Relaxed structures: W

One point defect at a time was put into pure W: W vacancy; W interstitial. The perfect cell has 32 atoms. Its lattice was held, and the atoms relaxed.

A neutral W vacancy in W (Im-3m), 32-atom cell, relaxed in PBEsol (VASP):
{"group": "Fm-3m", "cell": {"a": 12.626}, "sites": [["W", "4b", 0, 0, 0.5], ["W", "8c", 0.25, 0.25, 0.25], ["W", "24d", 0, 0.25, 0.25], ["W", "24e", 0, 0, 0.248], ["W", "32f", 0.1238, 0.1238, 0.1238], ["W", "32f", 0.1247, 0.1247, 0.3753]]}
